Relaxed structures: MgCd2S3

Films of MgCd2S3 with (010) faces were cut to different thicknesses. Each has the bulk's composition, and bare surfaces. Indices refer to the conventional cell of the ordered crystal (Cmc21). On the hexagonal axes of the simpler crystal in which Mg and Cd aren't told apart, (010) is of the type {10-10}. The in-plane lattice was held at the bulk's, and all atoms relaxed.

MgCd2S3 (Cmc21), relaxed in HSE06:
{"group": "Cmc2_1", "cell": {"a": 12.351, "b": 7.131, "c": 6.678}, "sites": [["Cd", "8b", 0.1652, 0.3313, 0.5012], ["Mg", "4a", 0, 0.1645, 0.0006], ["S", "4a", 0, 0.1562, 0.6329], ["S", "8b", 0.1619, 0.329, 0.1188]]}

MgCd2S3 (Cmc21), relaxed in PBEsol:
{"group": "Cmc2_1", "cell": {"a": 12.249, "b": 7.072, "c": 6.634}, "sites": [["Cd", "8b", 0.1655, 0.3314, 0.499], ["Mg", "4a", 0, 0.1652, 0.9997], ["S", "4a", 0, 0.1579, 0.3687], ["S", "8b", 0.1628, 0.3302, 0.88]]}

The (010) surface of MgCd2S3 (Cmc21), 3.5 Å film, relaxed in HSE06:
12
Lattice="12.3508 0 0 0 6.6784 0 0 0 14.303" pbc="T T F"
S 4.167 2.391 6.338
S 8.184 2.391 6.338
S 0 2.296 6.358
Cd 2.06 3.489 6.979
Mg 6.175 3.483 6.969
Cd 10.291 3.489 6.979
Mg 0 0.144 7.334
Cd 4.116 0.15 7.324
Cd 8.235 0.15 7.324
S 6.175 5.635 7.945
S 2.009 5.73 7.965
S 10.342 5.73 7.965

The (010) surface of MgCd2S3 (Cmc21), 3.5 Å film, relaxed in PBEsol:
12
Lattice="12.2489 0 0 0 6.6344 0 0 0 14.303" pbc="T T F"
S 0 2.294 6.342
S 4.119 2.365 6.303
S 8.13 2.365 6.303
Cd 2.046 3.47 6.988
Mg 6.124 3.458 6.973
Cd 10.203 3.47 6.988
Mg 0 0.141 7.33
Cd 4.079 0.153 7.315
Cd 8.17 0.153 7.315
S 6.124 5.612 7.961
S 2.005 5.682 7.999
S 10.244 5.682 7.999

The (010) surface of MgCd2S3 (Cmc21), 3.5 Å film, relaxed in r2SCAN:
12
Lattice="12.3373 0 0 0 6.6737 0 0 0 14.303" pbc="T T F"
S 4.161 2.39 6.324
S 8.176 2.39 6.324
S 0 2.295 6.356
Cd 2.059 3.486 6.989
Mg 6.169 3.48 6.967
Cd 10.278 3.486 6.989
Mg 0 0.143 7.336
Cd 4.11 0.15 7.314
Cd 8.228 0.15 7.314
S 6.169 5.631 7.947
S 2.008 5.727 7.979
S 10.33 5.727 7.979

The (010) surface of MgCd2S3 (Cmc21), 7.1 Å film, relaxed in HSE06:
24
Lattice="12.3508 0 0 0 6.6784 0 0 0 17.8393" pbc="T T F"
S 0 2.408 6.284
S 4.188 2.52 6.369
S 8.163 2.52 6.369
Mg 0 0.223 7.123
Cd 4.123 0.239 7.168
Cd 8.228 0.239 7.168
Cd 2.047 3.222 7.448
Cd 10.304 3.222 7.448
Mg 6.175 3.225 7.537
S 2.004 5.784 7.832
S 10.347 5.784 7.832
S 6.175 5.693 7.927
S 6.175 2.354 9.913
S 2.004 2.445 10.007
S 10.347 2.445 10.007
Mg 6.175 6.565 10.302
Cd 2.047 6.561 10.391
Cd 10.304 6.561 10.391
Mg 0 3.562 10.716
Cd 4.123 3.578 10.672
Cd 8.228 3.578 10.672
S 4.188 5.859 11.471
S 8.163 5.859 11.471
S 0 5.747 11.556

The (010) surface of MgCd2S3 (Cmc21), 7.1 Å film, relaxed in PBEsol:
24
Lattice="12.2489 0 0 0 6.6344 0 0 0 17.8393" pbc="T T F"
S 0 2.418 6.287
S 4.14 2.496 6.346
S 8.109 2.496 6.346
Mg 0 0.248 7.181
Cd 4.091 0.261 7.226
Cd 8.158 0.261 7.226
Cd 2.036 3.185 7.471
Mg 6.124 3.192 7.529
Cd 10.213 3.185 7.471
S 2.001 5.726 7.858
S 6.124 5.653 7.944
S 10.248 5.726 7.858
S 6.124 2.335 9.895
S 2.001 2.409 9.981
S 10.248 2.409 9.981
Mg 6.124 6.51 10.31
Cd 2.036 6.502 10.368
Cd 10.213 6.502 10.368
Cd 4.091 3.578 10.613
Cd 8.158 3.578 10.613
Mg 0 3.565 10.658
S 4.14 5.813 11.493
S 8.109 5.813 11.493
S 0 5.736 11.552

The (010) surface of MgCd2S3 (Cmc21), 7.1 Å film, relaxed in r2SCAN:
24
Lattice="12.3373 0 0 0 6.6737 0 0 0 17.8393" pbc="T T F"
S 0 2.408 6.276
S 4.182 2.522 6.362
S 8.156 2.522 6.362
Mg 0 0.221 7.118
Cd 4.12 0.253 7.197
Cd 8.217 0.253 7.197
Cd 2.043 3.209 7.459
Mg 6.169 3.227 7.529
Cd 10.294 3.209 7.459
S 2.001 5.774 7.831
S 10.336 5.774 7.831
S 6.169 5.684 7.943
S 6.169 2.347 9.897
S 2.001 2.437 10.008
S 10.336 2.437 10.008
Mg 6.169 6.564 10.31
Cd 2.043 6.545 10.38
Cd 10.294 6.545 10.38
Cd 4.12 3.59 10.642
Cd 8.217 3.59 10.642
Mg 0 3.558 10.722
S 4.182 5.859 11.477
S 8.156 5.859 11.477
S 0 5.745 11.563

The (010) surface of MgCd2S3 (Cmc21), 10.6 Å film, relaxed in HSE06:
36
Lattice="12.3508 0 0 0 6.6784 0 0 0 21.3756" pbc="T T F"
S 0 2.476 6.298
S 4.191 2.588 6.384
S 8.16 2.588 6.384
Mg 0 0.264 7.037
Cd 4.133 0.29 7.103
Cd 8.218 0.29 7.103
Cd 2.049 3.233 7.515
Cd 10.302 3.233 7.515
Mg 6.175 3.256 7.597
S 2.006 5.824 7.752
S 10.345 5.824 7.752
S 6.175 5.735 7.868
S 6.175 2.358 9.938
S 2.001 2.461 10.03
S 10.349 2.461 10.03
Cd 2.045 6.587 10.227
Mg 6.175 6.582 10.199
Cd 10.306 6.587 10.227
Cd 4.13 3.248 11.149
Cd 8.221 3.248 11.149
Mg 0 3.243 11.176
S 4.174 5.8 11.346
S 8.177 5.8 11.346
S 0 5.697 11.437
S 0 2.396 13.508
S 4.169 2.484 13.624
S 8.181 2.484 13.624
Mg 0 6.595 13.779
Cd 4.126 6.573 13.861
Cd 8.225 6.573 13.861
Cd 2.043 3.629 14.273
Mg 6.175 3.603 14.338
Cd 10.308 3.629 14.273
S 1.985 5.927 14.992
S 10.366 5.927 14.992
S 6.175 5.815 15.077

The (010) surface of MgCd2S3 (Cmc21), 10.6 Å film, relaxed in PBEsol:
36
Lattice="12.2489 0 0 0 6.6344 0 0 0 21.3756" pbc="T T F"
S 0 2.488 6.311
S 4.147 2.572 6.379
S 8.102 2.572 6.379
Mg 0 0.288 7.107
Cd 4.097 0.316 7.181
Cd 8.152 0.316 7.181
Cd 2.037 3.204 7.539
Cd 10.212 3.204 7.539
Mg 6.124 3.23 7.611
S 2.002 5.766 7.788
S 10.247 5.766 7.788
S 6.124 5.701 7.893
S 6.124 2.345 9.946
S 1.998 2.428 10.013
S 10.251 2.428 10.013
Cd 2.032 6.533 10.229
Mg 6.124 6.531 10.22
Cd 10.217 6.533 10.229
Cd 4.092 3.216 11.146
Cd 8.156 3.216 11.146
Mg 0 3.214 11.155
S 0 5.662 11.429
S 4.126 5.745 11.362
S 8.123 5.745 11.362
S 0 2.383 13.482
S 4.122 2.449 13.587
S 8.126 2.449 13.587
Mg 0 6.547 13.764
Cd 4.088 6.521 13.837
Cd 8.161 6.521 13.837
Cd 2.028 3.634 14.195
Cd 10.221 3.634 14.195
Mg 6.124 3.606 14.268
S 1.978 5.889 14.996
S 10.271 5.889 14.996
S 6.124 5.805 15.065

The (010) surface of MgCd2S3 (Cmc21), 10.6 Å film, relaxed in r2SCAN:
36
Lattice="12.3373 0 0 0 6.6737 0 0 0 21.3756" pbc="T T F"
S 0 2.477 6.294
S 4.186 2.592 6.378
S 8.151 2.592 6.378
Mg 0 0.264 7.037
Cd 4.127 0.305 7.134
Cd 8.211 0.305 7.134
Cd 2.047 3.226 7.52
Cd 10.29 3.226 7.52
Mg 6.169 3.259 7.594
S 2.001 5.814 7.756
S 10.336 5.814 7.756
S 6.169 5.728 7.878
S 6.169 2.35 9.929
S 2 2.456 10.029
S 10.337 2.456 10.029
Cd 2.04 6.577 10.228
Mg 6.169 6.575 10.204
Cd 10.298 6.577 10.228
Cd 4.129 3.24 11.147
Cd 8.208 3.24 11.147
Mg 0 3.238 11.172
S 4.169 5.793 11.347
S 8.169 5.793 11.347
S 0 5.687 11.447
S 0 2.391 13.498
S 4.167 2.477 13.619
S 8.17 2.477 13.619
Mg 0 6.596 13.781
Cd 4.121 6.563 13.855
Cd 8.216 6.563 13.855
Cd 2.042 3.641 14.241
Cd 10.295 3.641 14.241
Mg 6.169 3.601 14.338
S 1.982 5.929 14.998
S 10.355 5.929 14.998
S 6.169 5.814 15.082
